Relaxed structures: SrMgAg2In2

Biaxial strain was applied to SrMgAg2In2 in the (0001) plane. Positive strain is tensile. The atoms and the rest of the lattice relaxed, so that the only stress is the imposed one.

SrMgAg2In2 (P-3m1), relaxed in PBEsol (our DFT code):
{"group": "P-3m1", "cell": {"a": 4.724, "c": 7.47}, "sites": [["Ag", "2d", "1/3", "2/3", 0.3249], ["In", "2d", "1/3", "2/3", 0.7154], ["Mg", "1b", 0, 0, 0.5], ["Sr", "1a", 0, 0, 0]]}

SrMgAg2In2 (P-3m1), relaxed in r2SCAN+SOC (our DFT code):
{"group": "P-3m1", "cell": {"a": 4.756, "c": 7.611}, "sites": [["Ag", "2d", "1/3", "2/3", 0.3268], ["In", "2d", "1/3", "2/3", 0.7111], ["Mg", "1b", 0, 0, 0.5], ["Sr", "1a", 0, 0, 0]]}

SrMgAg2In2 (P-3m1), relaxed in TM (VASP):
{"group": "P-3m1", "cell": {"a": 4.737, "c": 7.457}, "sites": [["Ag", "2d", "1/3", "2/3", 0.3278], ["In", "2d", "1/3", "2/3", 0.7156], ["Mg", "1b", 0, 0, 0.5], ["Sr", "1a", 0, 0, 0]]}

SrMgAg2In2 (P-3m1), relaxed in HSE06 (our DFT code):
{"group": "P-3m1", "cell": {"a": 4.79, "c": 7.624}, "sites": [["Ag", "2d", "1/3", "2/3", 0.3192], ["In", "2d", "1/3", "2/3", 0.7114], ["Mg", "1b", 0, 0, 0.5], ["Sr", "1a", 0, 0, 0]]}

SrMgAg2In2 (P-3m1), relaxed in HSE12s (our DFT code):
{"group": "P-3m1", "cell": {"a": 4.801, "c": 7.631}, "sites": [["Ag", "2d", "1/3", "2/3", 0.3189], ["In", "2d", "1/3", "2/3", 0.7115], ["Mg", "1b", 0, 0, 0.5], ["Sr", "1a", 0, 0, 0]]}

SrMgAg2In2 (P-3m1), -0.5% biaxial strain in the (0001) plane, relaxed in r2SCAN (our DFT code):
{"group": "P-3m1", "cell": {"a": 4.734, "c": 7.638}, "sites": [["Ag", "2d", "1/3", "2/3", 0.328], ["In", "2d", "1/3", "2/3", 0.7122], ["Mg", "1b", 0, 0, 0.5], ["Sr", "1a", 0, 0, 0]]}

SrMgAg2In2 (P-3m1), -0.5% biaxial strain in the (0001) plane, relaxed in PBEsol (our DFT code):
{"group": "P-3m1", "cell": {"a": 4.7, "c": 7.496}, "sites": [["Ag", "2d", "1/3", "2/3", 0.3269], ["In", "2d", "1/3", "2/3", 0.7163], ["Mg", "1b", 0, 0, 0.5], ["Sr", "1a", 0, 0, 0]]}

SrMgAg2In2 (P-3m1), -0.5% biaxial strain in the (0001) plane, relaxed in r2SCAN+SOC (our DFT code):
{"group": "P-3m1", "cell": {"a": 4.732, "c": 7.631}, "sites": [["Ag", "2d", "1/3", "2/3", 0.3282], ["In", "2d", "1/3", "2/3", 0.7118], ["Mg", "1b", 0, 0, 0.5], ["Sr", "1a", 0, 0, 0]]}

SrMgAg2In2 (P-3m1), -0.5% biaxial strain in the (0001) plane, relaxed in TM (VASP):
{"group": "P-3m1", "cell": {"a": 4.713, "c": 7.479}, "sites": [["Ag", "2d", "1/3", "2/3", 0.3299], ["In", "2d", "1/3", "2/3", 0.7175], ["Mg", "1b", 0, 0, 0.5], ["Sr", "1a", 0, 0, 0]]}

SrMgAg2In2 (P-3m1), -0.5% biaxial strain in the (0001) plane, relaxed in HSE06 (our DFT code):
{"group": "P-3m1", "cell": {"a": 4.766, "c": 7.65}, "sites": [["Ag", "2d", "1/3", "2/3", 0.3213], ["In", "2d", "1/3", "2/3", 0.7117], ["Mg", "1b", 0, 0, 0.5], ["Sr", "1a", 0, 0, 0]]}

SrMgAg2In2 (P-3m1), -0.5% biaxial strain in the (0001) plane, relaxed in HSE12s (our DFT code):
{"group": "P-3m1", "cell": {"a": 4.777, "c": 7.656}, "sites": [["Ag", "2d", "1/3", "2/3", 0.321], ["In", "2d", "1/3", "2/3", 0.7117], ["Mg", "1b", 0, 0, 0.5], ["Sr", "1a", 0, 0, 0]]}

SrMgAg2In2 (P-3m1), +0.5% biaxial strain in the (0001) plane, relaxed in r2SCAN (our DFT code):
{"group": "P-3m1", "cell": {"a": 4.781, "c": 7.594}, "sites": [["Ag", "2d", "1/3", "2/3", 0.3252], ["In", "2d", "1/3", "2/3", 0.7108], ["Mg", "1b", 0, 0, 0.5], ["Sr", "1a", 0, 0, 0]]}

SrMgAg2In2 (P-3m1), +0.5% biaxial strain in the (0001) plane, relaxed in PBEsol (our DFT code):
{"group": "P-3m1", "cell": {"a": 4.748, "c": 7.444}, "sites": [["Ag", "2d", "1/3", "2/3", 0.3232], ["In", "2d", "1/3", "2/3", 0.7149], ["Mg", "1b", 0, 0, 0.5], ["Sr", "1a", 0, 0, 0]]}

SrMgAg2In2 (P-3m1), +0.5% biaxial strain in the (0001) plane, relaxed in r2SCAN+SOC (our DFT code):
{"group": "P-3m1", "cell": {"a": 4.779, "c": 7.593}, "sites": [["Ag", "2d", "1/3", "2/3", 0.3257], ["In", "2d", "1/3", "2/3", 0.7107], ["Mg", "1b", 0, 0, 0.5], ["Sr", "1a", 0, 0, 0]]}

SrMgAg2In2 (P-3m1), +0.5% biaxial strain in the (0001) plane, relaxed in TM (VASP):
{"group": "P-3m1", "cell": {"a": 4.761, "c": 7.421}, "sites": [["Ag", "2d", "1/3", "2/3", 0.3248], ["In", "2d", "1/3", "2/3", 0.7151], ["Mg", "1b", 0, 0, 0.5], ["Sr", "1a", 0, 0, 0]]}

SrMgAg2In2 (P-3m1), +0.5% biaxial strain in the (0001) plane, relaxed in HSE06 (our DFT code):
{"group": "P-3m1", "cell": {"a": 4.814, "c": 7.595}, "sites": [["Ag", "2d", "1/3", "2/3", 0.3166], ["In", "2d", "1/3", "2/3", 0.7111], ["Mg", "1b", 0, 0, 0.5], ["Sr", "1a", 0, 0, 0]]}

SrMgAg2In2 (P-3m1), +0.5% biaxial strain in the (0001) plane, relaxed in HSE12s (our DFT code):
{"group": "P-3m1", "cell": {"a": 4.825, "c": 7.604}, "sites": [["Ag", "2d", "1/3", "2/3", 0.3167], ["In", "2d", "1/3", "2/3", 0.7114], ["Mg", "1b", 0, 0, 0.5], ["Sr", "1a", 0, 0, 0]]}

SrMgAg2In2 (P-3m1), +1% biaxial strain in the (0001) plane, relaxed in r2SCAN (our DFT code):
{"group": "P-3m1", "cell": {"a": 4.805, "c": 7.573}, "sites": [["Ag", "2d", "1/3", "2/3", 0.324], ["In", "2d", "1/3", "2/3", 0.7105], ["Mg", "1b", 0, 0, 0.5], ["Sr", "1a", 0, 0, 0]]}

SrMgAg2In2 (P-3m1), +1% biaxial strain in the (0001) plane, relaxed in PBEsol (our DFT code):
{"group": "P-3m1", "cell": {"a": 4.771, "c": 7.413}, "sites": [["Ag", "2d", "1/3", "2/3", 0.3212], ["In", "2d", "1/3", "2/3", 0.7145], ["Mg", "1b", 0, 0, 0.5], ["Sr", "1a", 0, 0, 0]]}

SrMgAg2In2 (P-3m1), +1% biaxial strain in the (0001) plane, relaxed in r2SCAN+SOC (our DFT code):
{"group": "P-3m1", "cell": {"a": 4.803, "c": 7.574}, "sites": [["Ag", "2d", "1/3", "2/3", 0.3248], ["In", "2d", "1/3", "2/3", 0.7105], ["Mg", "1b", 0, 0, 0.5], ["Sr", "1a", 0, 0, 0]]}

SrMgAg2In2 (P-3m1), +1% biaxial strain in the (0001) plane, relaxed in TM (VASP):
{"group": "P-3m1", "cell": {"a": 4.785, "c": 7.379}, "sites": [["Ag", "2d", "1/3", "2/3", 0.321], ["In", "2d", "1/3", "2/3", 0.714], ["Mg", "1b", 0, 0, 0.5], ["Sr", "1a", 0, 0, 0]]}

SrMgAg2In2 (P-3m1), +1% biaxial strain in the (0001) plane, relaxed in HSE06 (our DFT code):
{"group": "P-3m1", "cell": {"a": 4.838, "c": 7.569}, "sites": [["Ag", "2d", "1/3", "2/3", 0.3145], ["In", "2d", "1/3", "2/3", 0.7111], ["Mg", "1b", 0, 0, 0.5], ["Sr", "1a", 0, 0, 0]]}

SrMgAg2In2 (P-3m1), +1% biaxial strain in the (0001) plane, relaxed in HSE12s (our DFT code):
{"group": "P-3m1", "cell": {"a": 4.849, "c": 7.578}, "sites": [["Ag", "2d", "1/3", "2/3", 0.3147], ["In", "2d", "1/3", "2/3", 0.7114], ["Mg", "1b", 0, 0, 0.5], ["Sr", "1a", 0, 0, 0]]}

SrMgAg2In2 (P-3m1), +1% biaxial strain in the (0001) plane, other dimensions held, relaxed in r2SCAN (our DFT code):
{"group": "P-3m1", "cell": {"a": 4.805, "c": 7.615}, "sites": [["Ag", "2d", "1/3", "2/3", 0.3252], ["In", "2d", "1/3", "2/3", 0.7101], ["Mg", "1b", 0, 0, 0.5], ["Sr", "1a", 0, 0, 0]]}

SrMgAg2In2 (P-3m1), +1% biaxial strain in the (0001) plane, other dimensions held, relaxed in PBEsol (our DFT code):
{"group": "P-3m1", "cell": {"a": 4.771, "c": 7.47}, "sites": [["Ag", "2d", "1/3", "2/3", 0.3231], ["In", "2d", "1/3", "2/3", 0.7137], ["Mg", "1b", 0, 0, 0.5], ["Sr", "1a", 0, 0, 0]]}

SrMgAg2In2 (P-3m1), +1% biaxial strain in the (0001) plane, other dimensions held, relaxed in r2SCAN+SOC (our DFT code):
{"group": "P-3m1", "cell": {"a": 4.803, "c": 7.611}, "sites": [["Ag", "2d", "1/3", "2/3", 0.3257], ["In", "2d", "1/3", "2/3", 0.71], ["Mg", "1b", 0, 0, 0.5], ["Sr", "1a", 0, 0, 0]]}

SrMgAg2In2 (P-3m1), +1% biaxial strain in the (0001) plane, other dimensions held, relaxed in TM (VASP):
{"group": "P-3m1", "cell": {"a": 4.785, "c": 7.451}, "sites": [["Ag", "2d", "1/3", "2/3", 0.3237], ["In", "2d", "1/3", "2/3", 0.7132], ["Mg", "1b", 0, 0, 0.5], ["Sr", "1a", 0, 0, 0]]}

SrMgAg2In2 (P-3m1), +1% biaxial strain in the (0001) plane, other dimensions held, relaxed in HSE06 (our DFT code):
{"group": "P-3m1", "cell": {"a": 4.838, "c": 7.624}, "sites": [["Ag", "2d", "1/3", "2/3", 0.3168], ["In", "2d", "1/3", "2/3", 0.7106], ["Mg", "1b", 0, 0, 0.5], ["Sr", "1a", 0, 0, 0]]}

SrMgAg2In2 (P-3m1), +1% biaxial strain in the (0001) plane, other dimensions held, relaxed in HSE12s (our DFT code):
{"group": "P-3m1", "cell": {"a": 4.849, "c": 7.631}, "sites": [["Ag", "2d", "1/3", "2/3", 0.3169], ["In", "2d", "1/3", "2/3", 0.7109], ["Mg", "1b", 0, 0, 0.5], ["Sr", "1a", 0, 0, 0]]}
